Relaxed structures: La2Ir5Ni5

The amount of Ag in La2Ir5Ni5 was varied, by putting it in place of one Ir atom (next to 4 Ir and 4 Ni) in cells of 24 and 12 atoms. In each cell the atoms and the lattice relaxed.

La2Ir5Ni5 (Pmmm), relaxed in AM05 (VASP):
{"group": "Pmmm", "cell": {"a": 4.005, "b": 5.223, "c": 8.868}, "sites": [["Ir", "1f", 0.5, 0.5, 0], ["Ir", "4v", 0.5, 0.2457, 0.2531], ["La", "1a", 0, 0, 0], ["La", "1g", 0, 0.5, 0.5], ["Ni", "1d", 0.5, 0, 0.5], ["Ni", "2q", 0, 0, 0.3439], ["Ni", "2r", 0, 0.5, 0.1688]]}

La2Ir5Ni5 (Pmmm), relaxed in vdW-DF-C09 (SIESTA):
{"group": "Pmmm", "cell": {"a": 4.001, "b": 5.246, "c": 8.877}, "sites": [["Ir", "1f", 0.5, 0.5, 0], ["Ir", "4v", 0.5, 0.2455, 0.2535], ["La", "1a", 0, 0, 0], ["La", "1g", 0, 0.5, 0.5], ["Ni", "1d", 0.5, 0, 0.5], ["Ni", "2q", 0, 0, 0.3452], ["Ni", "2r", 0, 0.5, 0.1686]]}

Ag substituting for Ir (next to 4 Ir and 4 Ni) in La2Ir5Ni5 (Pmmm), 10% Ag, relaxed in r2SCAN (our DFT code):
{"group": "Fmmm", "cell": {"a": 8.084, "b": 10.505, "c": 18.03}, "sites": [["Ag", "4a", 0, 0, 0], ["Ir", "4b", 0, 0, 0.5], ["Ir", "16m", 0, 0.1243, 0.1318], ["Ir", "16m", 0, 0.1287, 0.3745], ["La", "8d", 0.25, 0, 0.25], ["La", "8e", 0.25, 0.25, 0], ["Ni", "8c", 0, 0.25, 0.25], ["Ni", "16j", 0.25, 0.25, 0.1719], ["Ni", "16n", 0.2488, 0, 0.4121]]}

Ag substituting for Ir (next to 4 Ir and 4 Ni) in La2Ir5Ni5 (Pmmm), 10% Ag, relaxed in PBEsol (our DFT code):
{"group": "Fmmm", "cell": {"a": 8.054, "b": 10.426, "c": 17.901}, "sites": [["Ag", "4a", 0, 0, 0], ["Ir", "4b", 0, 0, 0.5], ["Ir", "16m", 0, 0.1243, 0.1316], ["Ir", "16m", 0, 0.1284, 0.3744], ["La", "8d", 0.25, 0, 0.25], ["La", "8e", 0.25, 0.25, 0], ["Ni", "8c", 0, 0.25, 0.25], ["Ni", "16j", 0.25, 0.25, 0.1717], ["Ni", "16n", 0.2491, 0, 0.4124]]}

Ag substituting for Ir (next to 4 Ir and 4 Ni) in La2Ir5Ni5 (Pmmm), 10% Ag, relaxed in HSE03 (our DFT code):
{"group": "Fmmm", "cell": {"a": 8.14, "b": 10.41, "c": 17.998}, "sites": [["Ag", "4a", 0, 0, 0], ["Ir", "4b", 0, 0, 0.5], ["Ir", "16m", 0, 0.1232, 0.1324], ["Ir", "16m", 0, 0.1296, 0.3756], ["La", "8d", 0.25, 0, 0.25], ["La", "8e", 0.25, 0.25, 0], ["Ni", "8c", 0, 0.25, 0.25], ["Ni", "16j", 0.25, 0.25, 0.171], ["Ni", "16n", 0.2477, 0, 0.4119]]}

Ag substituting for Ir (next to 4 Ir and 4 Ni) in La2Ir5Ni5 (Pmmm), 10% Ag, relaxed in HSE06 (our DFT code):
{"group": "Fmmm", "cell": {"a": 8.141, "b": 10.392, "c": 17.991}, "sites": [["Ag", "4a", 0, 0, 0], ["Ir", "4b", 0, 0, 0.5], ["Ir", "16m", 0, 0.123, 0.1324], ["Ir", "16m", 0, 0.1299, 0.3758], ["La", "8d", 0.25, 0, 0.25], ["La", "8e", 0.25, 0.25, 0], ["Ni", "8c", 0, 0.25, 0.25], ["Ni", "16j", 0.25, 0.25, 0.1712], ["Ni", "16n", 0.2475, 0, 0.4119]]}

Ag substituting for Ir (next to 4 Ir and 4 Ni) in La2Ir5Ni5 (Pmmm), 20% Ag, relaxed in r2SCAN (our DFT code):
12
Lattice="4.0693 0 0 0 5.2381 0 0 0 9.0902" pbc="T T T"
La 0 0 0
Ag 2.035 2.619 0
Ni 0 2.619 1.7
Ir 2.035 1.303 2.379
Ir 2.035 3.935 2.379
Ni 0 0 3.123
Ni 2.035 0 4.545
La 0 2.619 4.545
Ni 0 0 5.967
Ir 2.035 1.303 6.712
Ir 2.035 3.935 6.712
Ni 0 2.619 7.39

Ag substituting for Ir (next to 4 Ir and 4 Ni) in La2Ir5Ni5 (Pmmm), 20% Ag, relaxed in PBEsol (our DFT code):
12
Lattice="4.0518 0 0 0 5.1981 0 0 0 9.0182" pbc="T T T"
La 0 0 0
Ag 2.026 2.599 0
Ni 0 2.599 1.669
Ir 2.026 1.294 2.357
Ir 2.026 3.904 2.357
Ni 0 0 3.092
Ni 2.026 0 4.509
La 0 2.599 4.509
Ni 0 0 5.926
Ir 2.026 1.294 6.661
Ir 2.026 3.904 6.661
Ni 0 2.599 7.349

Ag substituting for Ir (next to 4 Ir and 4 Ni) in La2Ir5Ni5 (Pmmm), 20% Ag, relaxed in AM05 (VASP):
12
Lattice="4.0518 0 0 0 5.1867 0 0 0 9.0016" pbc="T T T"
La 0 0 0
Ag 2.026 2.593 0
Ni 0 2.593 1.666
Ir 2.026 1.291 2.351
Ir 2.026 3.895 2.351
Ni 0 0 3.083
Ni 2.026 0 4.501
La 0 2.593 4.501
Ni 0 0 5.919
Ir 2.026 1.291 6.65
Ir 2.026 3.895 6.65
Ni 0 2.593 7.336

Ag substituting for Ir (next to 4 Ir and 4 Ni) in La2Ir5Ni5 (Pmmm), 20% Ag, relaxed in HSE03 (our DFT code):
12
Lattice="4.1165 0 0 0 5.1724 0 0 0 9.0891" pbc="T T T"
La 0 0 0
Ag 2.058 2.586 0
Ni 0 2.586 1.728
Ir 2.058 1.29 2.377
Ir 2.058 3.882 2.377
Ni 0 0 3.107
Ni 2.058 0 4.545
La 0 2.586 4.545
Ni 0 0 5.982
Ir 2.058 1.29 6.712
Ir 2.058 3.882 6.712
Ni 0 2.586 7.361

Ag substituting for Ir (next to 4 Ir and 4 Ni) in La2Ir5Ni5 (Pmmm), 20% Ag, relaxed in HSE06 (our DFT code):
12
Lattice="4.1235 0 0 0 5.1544 0 0 0 9.0932" pbc="T T T"
La 0 0 0
Ag 2.062 2.577 0
Ni 0 2.577 1.738
Ir 2.062 1.287 2.377
Ir 2.062 3.868 2.377
Ni 0 0 3.111
Ni 2.062 0 4.547
La 0 2.577 4.547
Ni 0 0 5.982
Ir 2.062 1.287 6.717
Ir 2.062 3.868 6.717
Ni 0 2.577 7.355

Ag substituting for Ir (next to 4 Ir and 4 Ni) in La2Ir5Ni5 (Pmmm), 20% Ag, relaxed in vdW-DF-C09 (SIESTA):
12
Lattice="4.0458 0 0 0 5.2131 0 0 0 9.0112" pbc="T T T"
La 0 0 0
Ag 2.023 2.607 0
Ni 0 2.607 1.654
Ir 2.023 1.297 2.357
Ir 2.023 3.916 2.357
Ni 0 0 3.098
Ni 2.023 0 4.506
La 0 2.607 4.506
Ni 0 0 5.914
Ir 2.023 1.297 6.654
Ir 2.023 3.916 6.654
Ni 0 2.607 7.357
